Relaxed structures: Si5Ge3

Biaxial strain was applied to Si5Ge3 in the (110) plane. Positive strain is tensile. The atoms and the rest of the lattice relaxed, so that the only stress is the imposed one.

Si5Ge3 (P-43m), -1% biaxial strain in the (110) plane, relaxed in PBEsol (VASP):
{"group": "Cmm2", "cell": {"a": 7.717, "b": 7.836, "c": 5.457}, "sites": [["Ge", "2b", 0, 0.5, 0.7513], ["Ge", "4c", 0.25, 0.25, 0.2511], ["Si", "2a", 0, 0, 0.7507], ["Si", "4d", 0.2476, 0, 0.5014], ["Si", "4e", 0, 0.2474, 0.9964]]}

Si5Ge3 (P-43m), -2% biaxial strain in the (110) plane, relaxed in PBEsol (VASP):
{"group": "Cmm2", "cell": {"a": 7.639, "b": 7.881, "c": 5.402}, "sites": [["Ge", "2b", 0, 0.5, 0.7529], ["Ge", "4c", 0.25, 0.25, 0.2524], ["Si", "2a", 0, 0, 0.7515], ["Si", "4d", 0.2478, 0, 0.5002], ["Si", "4e", 0, 0.2473, 0.9951]]}

Si5Ge3 (P-43m), -3% biaxial strain in the (110) plane, relaxed in PBEsol (VASP):
{"group": "Cmm2", "cell": {"a": 7.561, "b": 7.94, "c": 5.346}, "sites": [["Ge", "2b", 0, 0.5, 0.7547], ["Ge", "4c", 0.25, 0.25, 0.2541], ["Si", "2a", 0, 0, 0.7531], ["Si", "4d", 0.2478, 0, 0.4986], ["Si", "4e", 0, 0.2472, 0.9934]]}

Si5Ge3 (P-43m), -3% biaxial strain in the (110) plane, other dimensions held, relaxed in PBEsol (VASP):
{"group": "Cmm2", "cell": {"a": 7.561, "b": 7.795, "c": 5.346}, "sites": [["Ge", "2b", 0, 0.5, 0.7532], ["Ge", "4c", 0.25, 0.25, 0.2526], ["Si", "2a", 0, 0, 0.7517], ["Si", "4d", 0.2478, 0, 0.5], ["Si", "4e", 0, 0.2473, 0.995]]}
